Relaxed structures: ScNbO4

In ScNbO4, one Sc atom in 4 was replaced by Al, As or Ba. All runs used one cell of 24 atoms, in which the atoms and the lattice relaxed.

ScNbO4 (P2/c), relaxed in r2SCAN+D3(BJ):
{"group": "P2/c", "cell": {"a": 4.814, "b": 5.663, "c": 5.078, "beta": 91.1}, "sites": [["Nb", "2f", 0.5, 0.3153, 0.25], ["O", "4g", 0.2362, 0.1129, 0.0921], ["O", "4g", 0.2807, 0.3949, 0.5614], ["Sc", "2e", 0, 0.1833, 0.75]]}

ScNbO4 (P2/c), relaxed in HISS:
{"group": "P2/c", "cell": {"a": 4.794, "b": 5.648, "c": 5.077, "beta": 91.31}, "sites": [["Nb", "2f", 0.5, 0.319, 0.25], ["O", "4g", 0.2363, 0.1163, 0.0951], ["O", "4g", 0.2833, 0.3935, 0.5621], ["Sc", "2e", 0, 0.1803, 0.75]]}

Al substituting for Sc in ScNbO4 (P2/c), 1 in 4, relaxed in HSE06:
24
Lattice="-4.6581 0 -5.0408 4.7893 0 -5.0196 4.7237 -5.633 0.0106" pbc="T T T"
Nb 2.477 -3.867 -8.798
Sc 0.125 -0.991 -8.722
O 3.766 -4.906 -7.889
O 3.48 -2.183 -7.898
O 1.402 -3.394 -7.245
O 1.198 -0.603 -6.983
Al 4.806 -4.675 -6.277
Nb 2.489 -1.8 -6.294
O -1.034 -0.603 -5.593
O 3.532 -3.51 -5.414
O 3.68 -0.647 -5.43
O -1.238 -3.394 -5.331
O 5.845 -4.906 -4.666
O 1.422 -2.251 -4.706
O 6.131 -2.183 -4.656
O 1.179 -5.004 -4.557
Sc 0.039 -0.991 -3.853
Nb 2.411 -3.847 -3.767
O 3.643 -5.004 -2.978
O 3.4 -2.251 -2.828
O 1.291 -3.51 -2.121
O 1.142 -0.647 -2.105
Sc 4.74 -4.63 -1.247
Nb 2.334 -1.8 -1.241

Al substituting for Sc in ScNbO4 (P2/c), 1 in 4, relaxed in PBEsol:
24
Lattice="-4.667 0 -5.0402 4.7864 0 -5.0079 4.7267 -5.6238 0.0162" pbc="T T T"
Nb 2.468 -3.872 -8.784
Sc 0.116 -0.994 -8.715
O 3.766 -4.905 -7.87
O 3.48 -2.187 -7.889
O 1.389 -3.384 -7.229
O 1.189 -0.59 -6.98
Al 4.801 -4.674 -6.264
Nb 2.484 -1.793 -6.282
O -1.039 -0.59 -5.58
O 3.531 -3.497 -5.406
O 3.676 -0.631 -5.407
O -1.24 -3.384 -5.331
O 5.837 -4.905 -4.658
O 1.41 -2.249 -4.695
O 1.172 -5.008 -4.559
O 6.123 -2.187 -4.638
Nb 2.408 -3.843 -3.76
Sc 0.033 -0.994 -3.845
O 3.644 -5.008 -2.961
O 3.407 -2.249 -2.825
O 1.286 -3.497 -2.114
O 1.14 -0.631 -2.113
Sc 4.742 -4.62 -1.24
Nb 2.333 -1.793 -1.238

Al substituting for Sc in ScNbO4 (P2/c), 1 in 4, relaxed in r2SCAN:
24
Lattice="-4.6771 0 -5.0568 4.7963 0 -5.0239 4.7367 -5.6429 0.0165" pbc="T T T"
Nb 2.473 -3.888 -8.812
Sc 0.115 -0.999 -8.74
O 3.772 -4.92 -7.891
O 3.486 -2.191 -7.911
O 1.391 -3.396 -7.258
O 1.19 -0.593 -7
Al 4.811 -4.685 -6.284
Nb 2.489 -1.794 -6.304
O -1.041 -0.593 -5.601
O 3.543 -3.515 -5.423
O 3.68 -0.635 -5.425
O -1.242 -3.396 -5.342
O 5.851 -4.92 -4.676
O 1.415 -2.258 -4.714
O 6.137 -2.191 -4.657
O 1.178 -5.023 -4.574
Sc 0.034 -0.999 -3.861
Nb 2.413 -3.861 -3.772
O 3.648 -5.023 -2.97
O 3.411 -2.258 -2.83
O 1.284 -3.515 -2.121
O 1.146 -0.635 -2.119
Sc 4.752 -4.632 -1.244
Nb 2.337 -1.794 -1.24

Al substituting for Sc in ScNbO4 (P2/c), 1 in 4, relaxed in r2SCAN+D3(BJ):
24
Lattice="-4.6694 0 -5.0439 4.7855 0 -5.0084 4.7275 -5.6208 0.0177" pbc="T T T"
Nb 2.465 -3.879 -8.787
Sc 0.113 -0.999 -8.713
O 3.764 -4.905 -7.866
O 3.48 -2.187 -7.887
O 1.383 -3.377 -7.24
O 1.187 -0.585 -6.981
Al 4.8 -4.667 -6.265
Nb 2.485 -1.783 -6.285
O -1.042 -0.585 -5.584
O 3.538 -3.496 -5.406
O 3.669 -0.624 -5.402
O -1.238 -3.377 -5.325
O 5.836 -4.905 -4.664
O 1.408 -2.254 -4.703
O 1.178 -5.012 -4.565
O 6.12 -2.187 -4.643
Sc 0.032 -0.999 -3.852
Nb 2.407 -3.85 -3.761
O 3.637 -5.012 -2.956
O 3.407 -2.254 -2.819
O 1.277 -3.496 -2.115
O 1.145 -0.624 -2.119
Sc 4.742 -4.61 -1.239
Nb 2.33 -1.783 -1.236

Al substituting for Sc in ScNbO4 (P2/c), 1 in 4, relaxed in HISS:
24
Lattice="-4.6411 0 -5.0283 4.7787 0 -5.0134 4.7099 -5.6048 0.0074" pbc="T T T"
Nb 2.475 -3.844 -8.783
Sc 0.129 -0.983 -8.704
O 3.76 -4.882 -7.879
O 3.473 -2.173 -7.885
O 1.404 -3.374 -7.234
O 1.2 -0.6 -6.967
Al 4.796 -4.653 -6.269
Nb 2.486 -1.793 -6.285
O -1.028 -0.6 -5.585
O 3.524 -3.491 -5.407
O 3.671 -0.642 -5.424
O -1.232 -3.374 -5.318
O 5.832 -4.882 -4.659
O 1.424 -2.244 -4.7
O 6.119 -2.173 -4.652
O 1.18 -4.98 -4.547
Nb 2.407 -3.828 -3.762
Sc 0.043 -0.983 -3.848
O 3.633 -4.98 -2.977
O 3.389 -2.244 -2.824
O 1.289 -3.491 -2.117
O 1.142 -0.642 -2.1
Sc 4.727 -4.61 -1.248
Nb 2.327 -1.793 -1.239

As substituting for Sc in ScNbO4 (P2/c), 1 in 4, relaxed in HSE06:
24
Lattice="-4.7004 0.057 -5.0973 4.9755 0.0135 -5.209 4.8638 -5.706 -0.0162" pbc="T T T"
Nb 2.709 -3.769 -9.01
Sc 0.231 -0.952 -9.041
O 3.809 -5.06 -8.44
O 3.645 -2.197 -8.071
O 1.584 -3.413 -7.393
O 1.268 -0.605 -7.163
Nb 2.616 -1.885 -6.358
As 5.104 -5.013 -6.307
O 3.858 -0.642 -5.744
O -0.917 -0.595 -5.606
O -1.246 -3.391 -5.43
O 3.554 -3.308 -5.38
O 6.356 -2.156 -4.911
O 1.437 -2.155 -4.823
O 6.047 -5.043 -4.735
O 1.276 -4.954 -4.612
Nb 2.557 -3.819 -3.819
Sc 0.079 -1.02 -3.773
O 3.787 -4.996 -3.038
O 3.604 -2.174 -2.887
O 1.499 -3.297 -2.291
O 1.205 -0.592 -2.072
Sc 4.888 -4.625 -1.274
Nb 2.377 -1.85 -1.338

As substituting for Sc in ScNbO4 (P2/c), 1 in 4, relaxed in PBEsol:
24
Lattice="-4.6999 0.0211 -5.0716 4.9668 0.0061 -5.1751 4.8424 -5.6585 -0.0365" pbc="T T T"
Nb 2.668 -3.798 -8.967
Sc 0.221 -1.001 -8.986
O 3.824 -5.062 -8.323
O 3.641 -2.208 -8.024
O 1.553 -3.407 -7.367
O 1.266 -0.609 -7.153
As 5.047 -4.903 -6.337
Nb 2.602 -1.856 -6.349
O 3.844 -0.624 -5.684
O -0.941 -0.601 -5.583
O -1.237 -3.393 -5.4
O 3.559 -3.329 -5.385
O 6.334 -2.165 -4.876
O 1.432 -2.171 -4.796
O 6.035 -5.005 -4.719
O 1.248 -4.968 -4.623
Nb 2.521 -3.825 -3.821
Sc 0.073 -1.031 -3.769
O 3.77 -4.997 -3.038
O 3.592 -2.191 -2.878
O 1.471 -3.323 -2.264
O 1.193 -0.586 -2.078
Sc 4.864 -4.583 -1.295
Nb 2.392 -1.825 -1.331

As substituting for Sc in ScNbO4 (P2/c), 1 in 4, relaxed in r2SCAN:
24
Lattice="-4.7132 0.0476 -5.1046 4.9871 0.0117 -5.2147 4.8715 -5.7059 -0.0218" pbc="T T T"
Sc 0.225 -0.975 -9.053
Nb 2.707 -3.792 -9.024
O 3.82 -5.086 -8.432
O 3.66 -2.208 -8.081
O 1.577 -3.416 -7.41
O 1.269 -0.598 -7.183
Nb 2.622 -1.878 -6.373
As 5.109 -5 -6.328
O 3.866 -0.628 -5.744
O -0.926 -0.59 -5.613
O -1.244 -3.398 -5.435
O 3.572 -3.309 -5.386
O 6.363 -2.164 -4.918
O 6.063 -5.051 -4.75
O 1.43 -2.166 -4.835
O 1.272 -4.976 -4.632
Nb 2.553 -3.837 -3.828
Sc 0.08 -1.033 -3.779
O 3.792 -5.016 -3.043
O 3.62 -2.188 -2.884
O 1.487 -3.301 -2.298
O 1.207 -0.579 -2.086
Sc 4.895 -4.616 -1.284
Nb 2.387 -1.839 -1.34

As substituting for Sc in ScNbO4 (P2/c), 1 in 4, relaxed in r2SCAN+D3(BJ):
24
Lattice="-4.7005 0.0325 -5.0823 4.9819 0.0102 -5.1995 4.8545 -5.6681 -0.0346" pbc="T T T"
Nb 2.696 -3.792 -8.997
Sc 0.232 -0.995 -9.019
O 3.816 -5.078 -8.392
O 3.661 -2.209 -8.051
O 1.57 -3.398 -7.396
O 1.272 -0.592 -7.163
Nb 2.624 -1.862 -6.361
As 5.088 -4.955 -6.328
O 3.861 -0.617 -5.721
O -0.924 -0.585 -5.595
O -1.236 -3.384 -5.411
O 3.573 -3.294 -5.371
O 6.35 -2.161 -4.91
O 1.428 -2.169 -4.827
O 6.05 -5.026 -4.748
O 1.265 -4.968 -4.63
Nb 2.537 -3.825 -3.825
Sc 0.083 -1.04 -3.768
O 3.778 -5.002 -3.042
O 3.62 -2.191 -2.869
O 1.474 -3.281 -2.3
O 1.207 -0.568 -2.085
Sc 4.879 -4.578 -1.296
Nb 2.388 -1.823 -1.339

As substituting for Sc in ScNbO4 (P2/c), 1 in 4, relaxed in HISS:
24
Lattice="-4.6801 0.0517 -5.081 4.9701 0.0146 -5.2072 4.8472 -5.6686 -0.0258" pbc="T T T"
Nb 2.71 -3.747 -9
Sc 0.243 -0.95 -9.026
O 3.798 -5.039 -8.442
O 3.644 -2.189 -8.06
O 1.591 -3.389 -7.388
O 1.27 -0.597 -7.141
Nb 2.619 -1.875 -6.356
As 5.096 -4.981 -6.301
O 3.856 -0.636 -5.744
O -0.902 -0.587 -5.601
O -1.237 -3.367 -5.417
O 3.551 -3.28 -5.365
O 6.348 -2.147 -4.914
O 1.443 -2.15 -4.82
O 6.032 -5.014 -4.743
O 1.277 -4.932 -4.603
Nb 2.55 -3.792 -3.818
Sc 0.087 -1.016 -3.766
O 3.776 -4.971 -3.045
O 3.6 -2.168 -2.878
O 1.497 -3.265 -2.3
O 1.208 -0.584 -2.066
Sc 4.874 -4.598 -1.283
Nb 2.377 -1.84 -1.338

Ba substituting for Sc in ScNbO4 (P2/c), 1 in 4, spin-polarized, relaxed in HSE06:
24
Lattice="-4.6226 0 -5.0917 5.1495 0 -5.4386 4.886 -5.8342 -0.1735" pbc="T T T"
Nb 2.904 -3.812 -9.301
O 4.018 -5.338 -8.975
O 3.973 -2.477 -8.286
O 1.577 -0.871 -7.79
O 1.908 -3.628 -7.543
Ba 5.215 -4.682 -6.755
Nb 2.654 -1.877 -6.728
O 3.988 -0.655 -6.121
O -0.919 -0.871 -5.373
O 3.829 -3.114 -5.342
O 6.458 -2.477 -5.224
O 1.553 -2.148 -5.183
O 1.432 -4.998 -4.846
O 6.413 -5.338 -4.535
Sc 4.891 -1.32 -4.356
Nb 2.641 -3.857 -4.036
Sc 0.39 -1.32 -3.715
O 3.85 -4.998 -3.225
O 3.729 -2.148 -2.888
O 1.453 -3.114 -2.729
O 1.293 -0.655 -1.95
Sc 4.952 -4.804 -1.49
Nb 2.627 -1.877 -1.343
O 3.373 -3.628 -0.528

Ba substituting for Sc in ScNbO4 (P2/c), 1 in 4, spin-polarized, relaxed in PBEsol:
24
Lattice="-4.6574 0 -5.116 5.1428 0 -5.4234 4.9001 -5.7146 -0.1537" pbc="T T T"
Nb 2.875 -3.889 -9.299
O 4.137 -5.215 -8.933
O 3.939 -2.411 -8.277
O 1.558 -0.804 -7.795
O 1.906 -3.596 -7.523
Nb 2.674 -1.821 -6.769
Ba 5.203 -4.542 -6.741
O 3.991 -0.608 -6.098
O -0.952 -0.804 -5.379
O 3.828 -3.027 -5.301
O 6.468 -2.411 -5.205
O 1.518 -2.149 -5.218
O 1.421 -4.965 -4.856
O 6.27 -5.215 -4.549
Sc 4.915 -1.25 -4.317
Nb 2.632 -3.808 -4.029
Sc 0.35 -1.25 -3.741
O 3.843 -4.965 -3.202
O 1.436 -3.027 -2.757
O 3.746 -2.149 -2.84
O 1.273 -0.608 -1.961
Sc 4.961 -4.644 -1.471
Nb 2.59 -1.821 -1.289
O 3.358 -3.596 -0.535

Ba substituting for Sc in ScNbO4 (P2/c), 1 in 4, spin-polarized, relaxed in r2SCAN:
24
Lattice="-4.6386 0 -5.1275 5.1535 0 -5.4642 4.896 -5.7957 -0.1684" pbc="T T T"
Nb 2.899 -3.801 -9.352
O 4.055 -5.303 -9.022
O 3.971 -2.459 -8.325
O 1.585 -0.838 -7.84
O 1.902 -3.616 -7.576
Ba 5.218 -4.637 -6.788
Nb 2.645 -1.858 -6.755
O 3.99 -0.638 -6.144
O 3.819 -3.098 -5.355
O -0.941 -0.838 -5.4
O 6.465 -2.459 -5.251
O 1.516 -2.14 -5.22
O 1.411 -5.015 -4.868
O 6.381 -5.303 -4.554
Sc 4.92 -1.282 -4.376
Nb 2.641 -3.865 -4.056
Sc 0.362 -1.282 -3.736
O 3.871 -5.015 -3.245
O 3.766 -2.14 -2.892
O 1.463 -3.098 -2.757
O 1.293 -0.638 -1.968
Sc 4.96 -4.754 -1.492
Nb 2.638 -1.858 -1.357
O 3.38 -3.616 -0.537

Ba substituting for Sc in ScNbO4 (P2/c), 1 in 4, spin-polarized, relaxed in r2SCAN+D3(BJ):
24
Lattice="-4.6237 0 -5.1156 5.1409 0 -5.4552 4.8823 -5.7579 -0.1698" pbc="T T T"
Nb 2.894 -3.774 -9.334
O 4.041 -5.277 -8.993
O 3.965 -2.439 -8.302
O 1.585 -0.817 -7.824
O 1.894 -3.591 -7.568
Ba 5.206 -4.598 -6.777
Nb 2.636 -1.841 -6.736
O 3.978 -0.624 -6.129
O -0.938 -0.817 -5.39
O 3.809 -3.078 -5.343
O 6.447 -2.439 -5.251
O 1.499 -2.145 -5.215
O 1.401 -5.005 -4.853
O 6.37 -5.277 -4.56
Sc 4.917 -1.264 -4.369
Nb 2.635 -3.854 -4.049
Sc 0.353 -1.264 -3.729
O 3.87 -5.005 -3.245
O 3.771 -2.145 -2.883
O 1.461 -3.078 -2.755
O 1.292 -0.624 -1.969
Sc 4.947 -4.709 -1.491
Nb 2.634 -1.841 -1.362
O 3.376 -3.591 -0.53

Ba substituting for Sc in ScNbO4 (P2/c), 1 in 4, spin-polarized, relaxed in HISS:
24
Lattice="-4.6086 0 -5.08 5.1291 0 -5.4217 4.8688 -5.8008 -0.1708" pbc="T T T"
Nb 2.89 -3.784 -9.274
O 3.981 -5.313 -8.933
O 3.953 -2.457 -8.258
O 1.571 -0.862 -7.755
O 1.895 -3.604 -7.529
Ba 5.194 -4.652 -6.734
Nb 2.645 -1.866 -6.698
O 3.969 -0.646 -6.097
O -0.92 -0.862 -5.372
O 3.801 -3.102 -5.333
O 6.435 -2.457 -5.211
O 1.537 -2.154 -5.166
O 1.413 -4.988 -4.818
O 6.407 -5.313 -4.536
Sc 4.89 -1.288 -4.334
Nb 2.63 -3.844 -4.024
Sc 0.369 -1.288 -3.713
O 3.846 -4.988 -3.229
O 3.722 -2.154 -2.881
O 1.459 -3.102 -2.715
O 1.29 -0.646 -1.95
Sc 4.934 -4.769 -1.484
Nb 2.614 -1.866 -1.349
O 3.364 -3.604 -0.518
